Relaxed structures: HgTl2F2

One point defect at a time was put into HgTl2F2: Hg-on-Tl antisite; Tl interstitial. The perfect cell has 25 atoms. Its lattice was held, and the atoms relaxed.

HgTl2F2 (I4/mmm), relaxed in r2SCAN:
{"group": "I4/mmm", "cell": {"a": 4.203, "c": 14.12}, "sites": [["F", "4d", 0, 0.5, 0.25], ["Hg", "2a", 0, 0, 0], ["Tl", "4e", 0, 0, 0.3491]]}

HgTl2F2 (I4/mmm), relaxed in PBEsol:
{"group": "I4/mmm", "cell": {"a": 4.162, "c": 13.687}, "sites": [["F", "4d", 0, 0.5, 0.25], ["Hg", "2a", 0, 0, 0], ["Tl", "4e", 0, 0, 0.3526]]}

HgTl2F2 (I4/mmm), relaxed in r2SCAN+SOC:
{"group": "I4/mmm", "cell": {"a": 4.173, "c": 14.086}, "sites": [["F", "4d", 0, 0.5, 0.25], ["Hg", "2a", 0, 0, 0], ["Tl", "4e", 0, 0, 0.3501]]}

A neutral Hg-on-Tl antisite in HgTl2F2 (I4/mmm), 25-atom cell, relaxed in r2SCAN:
{"group": "I4", "cell": {"a": 9.398, "c": 14.12}, "sites": [["F", "4b", 0, 0.5, 0.1514], ["F", "8c", 0.0967, 0.2004, 0.1465], ["F", "8c", 0.1042, 0.1995, 0.6441], ["Hg", "2a", 0, 0, 0.0472], ["Hg", "2a", 0, 0, 0.3997], ["Hg", "8c", 0.0869, 0.7438, 0.9178], ["Tl", "2a", 0, 0, 0.7403], ["Tl", "8c", 0.0958, 0.6954, 0.5474], ["Tl", "8c", 0.1016, 0.7043, 0.2466]]}

A neutral Hg-on-Tl antisite in HgTl2F2 (I4/mmm), 25-atom cell, relaxed in PBEsol:
{"group": "I4", "cell": {"a": 9.307, "c": 13.687}, "sites": [["F", "4b", 0, 0.5, 0.1533], ["F", "8c", 0.0957, 0.2012, 0.1503], ["F", "8c", 0.1038, 0.2002, 0.6415], ["Hg", "2a", 0, 0, 0.0475], ["Hg", "2a", 0, 0, 0.3988], ["Hg", "8c", 0.0843, 0.7487, 0.9143], ["Tl", "2a", 0, 0, 0.7397], ["Tl", "8c", 0.098, 0.6922, 0.5439], ["Tl", "8c", 0.1044, 0.7029, 0.2517]]}

A neutral Hg-on-Tl antisite in HgTl2F2 (I4/mmm), 25-atom cell, relaxed in r2SCAN+SOC:
{"group": "I4", "cell": {"a": 9.33, "c": 14.086}, "sites": [["F", "4b", 0, 0.5, 0.3512], ["F", "8c", 0.0969, 0.2005, 0.3468], ["F", "8c", 0.1041, 0.1993, 0.8441], ["Hg", "2a", 0, 0, 0.2458], ["Hg", "2a", 0, 0, 0.5996], ["Hg", "8c", 0.0858, 0.745, 0.1179], ["Tl", "2a", 0, 0, 0.941], ["Tl", "8c", 0.0959, 0.6953, 0.7463], ["Tl", "8c", 0.1016, 0.7043, 0.4476]]}

A neutral Tl interstitial in HgTl2F2 (I4/mmm), 25-atom cell, relaxed in r2SCAN:
26
Lattice="8.4061 -4.203 0 -4.203 -8.4061 0 6.3046 2.1015 -7.0601" pbc="T T T"
Hg 6.228 -6.392 -7.035
Hg 10.771 -6.75 -6.787
Hg 2.381 -6.039 -6.14
Tl 8.649 -4.337 -5.624
Tl 4.141 -8.708 -5.19
Tl 4.261 0.019 -5.173
Tl 8.279 -8.375 -5.021
Tl 4.751 -4.157 -4.798
F 7.825 -2.606 -3.996
F 7.831 -6.136 -3.897
F 4.325 -6.494 -3.836
F 10.443 -4.28 -3.765
F 2.17 -8.35 -3.69
F 2.253 -4.129 -3.706
F 6.137 -8.819 -3.637
F 0.091 -6.344 -3.624
F 4.342 -1.912 -3.575
F 5.682 -4.269 -2.553
Tl 2.269 -6.251 -2.327
Tl 8.195 -4.377 -2.173
Tl 2.393 -2.255 -2.178
Tl 6.59 -10.693 -2.148
Tl 5.953 -6.825 -2.078
Tl 6.262 -1.743 -2.042
Hg 0.059 -4.287 -0.277
Hg 4.316 -4.192 -0.041

A neutral Tl interstitial in HgTl2F2 (I4/mmm), 25-atom cell, relaxed in PBEsol:
26
Lattice="8.324 -4.162 0 -4.162 -8.324 0 6.243 2.081 -6.8435" pbc="T T T"
Hg 6.153 -6.377 -6.787
Hg 10.632 -6.71 -6.653
Hg 2.371 -5.995 -5.952
Tl 8.58 -4.343 -5.51
Tl 8.279 -0.292 -5.067
Tl 4.213 0.046 -5.069
Tl 8.191 -8.33 -4.932
Tl 4.688 -4.108 -4.71
F 7.688 -2.57 -3.952
F 4.313 -6.426 -3.702
F 7.851 -6.148 -3.742
F 2.146 -8.249 -3.573
F 10.358 -4.2 -3.636
F 2.217 -4.075 -3.609
F 6.076 -8.756 -3.487
F 0.104 -6.267 -3.502
F 4.275 -1.892 -3.499
F 5.611 -4.221 -2.454
Tl 2.272 -6.165 -2.218
Tl 8.121 -4.271 -2.116
Tl 2.326 -2.209 -2.082
Tl 6.576 -10.581 -1.969
Tl 5.956 -6.761 -1.958
Tl 6.164 -1.716 -1.949
Hg 0.07 -4.24 -0.222
Hg 4.196 -4.166 -0.038

A neutral Tl interstitial in HgTl2F2 (I4/mmm), 25-atom cell, relaxed in r2SCAN+SOC:
26
Lattice="8.3453 -4.1726 0 -4.1726 -8.3453 0 6.259 2.0863 -7.043" pbc="T T T"
Hg 6.189 -6.349 -7.024
Hg 10.689 -6.705 -6.773
Hg 2.365 -5.991 -6.137
Tl 8.591 -4.311 -5.62
Tl 8.282 -0.296 -5.193
Tl 4.228 0.022 -5.175
Tl 8.212 -8.314 -5.031
Tl 4.728 -4.131 -4.802
F 7.758 -2.588 -3.993
F 7.777 -6.107 -3.874
F 4.299 -6.449 -3.817
F 10.378 -4.243 -3.757
F 2.156 -8.286 -3.681
F 2.235 -4.094 -3.698
F 6.084 -8.765 -3.625
F 0.091 -6.293 -3.615
F 4.312 -1.897 -3.571
F 5.625 -4.236 -2.55
Tl 2.254 -6.197 -2.312
Tl 8.139 -4.344 -2.157
Tl 2.38 -2.241 -2.16
Tl 6.553 -10.614 -2.122
Tl 5.912 -6.785 -2.057
Tl 6.22 -1.722 -2.032
Hg 0.055 -4.253 -0.273
Hg 4.273 -4.164 -0.03
